Computed properties of V3W3Mo (P-1)

The starting structure is a calculated one from the Alexandria database (agm005907918).

How was it computed?
Our DFT code relaxed the cell in r2SCAN, with our DFT code's soft PAW datasets, plane waves to 500 eV, Gaussian smearing of 0.1 eV. That geometry also served for the hybrid HSE06 (our DFT code). A copy was also relaxed with PBEsol (our DFT code).

Computing times, on virtual CPUs of a shared AMD EPYC server
Method | k-points | One run
r2SCAN (our DFT code) | 6×5×5 | 93 s on 4 CPUs
r2SCAN (VASP) | 6×5×5 | not given
PBEsol (our DFT code) | 6×5×5 | 1.7 min on 1 CPU
MVS (VASP) | 6×5×5 | not given
r2SCAN+SOC (our DFT code) | 6×5×5 | 2 min on 4 CPUs
HSE06 (our DFT code) | 6×5×5 | 86 s on 8 CPUs
One run is the wall time to compute the 14-atom cell from scratch, at fixed geometry with those k-points, plus any analysis of its bands, orbitals and charges, which differs between methods.

HSE06 tends to make a metal's bands too wide and its moments too large, so a GGA is often nearer to measurement. The density of states is a broadened average over interpolated bands, and can be 20% or more from the value at the Fermi level itself.

What does the calculation predict?
Property | Method and value
Formation energy (eV/atom) | r2SCAN gives −0.093, PBEsol gives −0.092
Volume per atom (Å³) | r2SCAN gives 14.71, PBEsol gives 14.45
Bulk modulus (GPa) | PBEsol gives 263
Density of states within 0.4 eV of E_F (states/eV per atom) | r2SCAN gives 0.71, HSE06 gives 0.58, PBEsol gives 0.71
Shear modulus (GPa) | PBEsol gives 96
Debye temperature from elasticity (K) | PBEsol gives 371

It has no band gap in r2SCAN, and the states at the Fermi level are mainly V d and W d. It has none in HSE06 either.

What is known of its stability?
At 0 K, PBEsol finds no imaginary vibration at the zone centre.

Where are the atoms?
data_V3W3Mo
_symmetry_space_group_name_H-M 'P-1'
_symmetry_Int_Tables_number 2
_cell_length_a 5.14
_cell_length_b 6.706
_cell_length_c 6.707
_cell_angle_alpha 99.01
_cell_angle_beta 109.87
_cell_angle_gamma 102.1
loop_
_atom_site_label
_atom_site_fract_x
_atom_site_fract_y
_atom_site_fract_z
V1 0.139 0.3896 0.1758
V2 0.8592 0.106 0.3193
V3 0.2841 0.0344 0.1064
Mo1 0.0013 0.7533 0.2472
W1 0.285 0.5365 0.6076
W2 0.4271 0.1777 0.5335
W3 0.429 0.6831 0.034